Relaxed structures: Al3GaN4

One point defect at a time was put into Al3GaN4: N vacancy (next to 4 Al and 2 Ga); Al vacancy; H interstitial. The perfect cell has 32 atoms. Its lattice was held, and the atoms relaxed.

A neutral N vacancy (next to 4 Al and 2 Ga) in Al3GaN4 (Pm-3m), 32-atom cell, relaxed in PBEsol (VASP):
{"group": "I4mm", "cell": {"a": 8.19, "c": 8.19}, "sites": [["Al", "8c", 0.25, 0.25, 0.0005], ["Al", "8d", 0, 0.245, 0.7507], ["Al", "8d", 0, 0.2598, 0.2507], ["Ga", "2a", 0, 0, 0.0196], ["Ga", "2a", 0, 0, 0.4837], ["Ga", "4b", 0, 0.5, 0.0007], ["N", "2a", 0, 0, 0.7499], ["N", "4b", 0, 0.5, 0.2507], ["N", "8c", 0.2478, 0.2478, 0.2505], ["N", "8d", 0, 0.251, 0.0011], ["N", "8d", 0, 0.2513, 0.4998]]}

A neutral Al vacancy in Al3GaN4 (Pm-3m), 32-atom cell, spin-polarized, relaxed in PBEsol (VASP):
{"group": "I4/mmm", "cell": {"a": 8.19, "c": 8.19}, "sites": [["Al", "2b", 0, 0, 0.5], ["Al", "4c", 0, 0.5, 0], ["Al", "16n", 0, 0.2447, 0.2447], ["Ga", "8h", 0.2422, 0.2422, 0], ["N", "4d", 0, 0.5, 0.25], ["N", "4e", 0, 0, 0.2614], ["N", "8f", 0.25, 0.25, 0.25], ["N", "8i", 0, 0.2654, 0], ["N", "8j", 0, 0.2493, 0.5]]}

A neutral H interstitial in Al3GaN4 (Pm-3m), 32-atom cell, relaxed in PBEsol (VASP):
{"group": "Fmm2", "cell": {"a": 8.19, "b": 11.582, "c": 11.582}, "sites": [["Al", "8b", 0.25, 0.25, 0.2551], ["Al", "8c", 0, 0.1215, 0.3806], ["Al", "8c", 0, 0.125, 0.1325], ["Al", "8c", 0, 0.1271, 0.6284], ["Al", "8c", 0, 0.1436, 0.8893], ["Al", "8d", 0.2469, 0, 0.0039], ["Ga", "8b", 0.25, 0.25, 0.0073], ["Ga", "8d", 0.2466, 0, 0.2533], ["H", "4a", 0, 0, 0.8306], ["N", "4a", 0, 0, 0.0011], ["N", "4a", 0, 0, 0.2558], ["N", "4a", 0, 0, 0.5045], ["N", "4a", 0, 0, 0.741], ["N", "8c", 0, 0.2457, 0.5081], ["N", "8c", 0, 0.2488, 0.2567], ["N", "16e", 0.2457, 0.1251, 0.8794], ["N", "16e", 0.248, 0.1252, 0.1298]]}
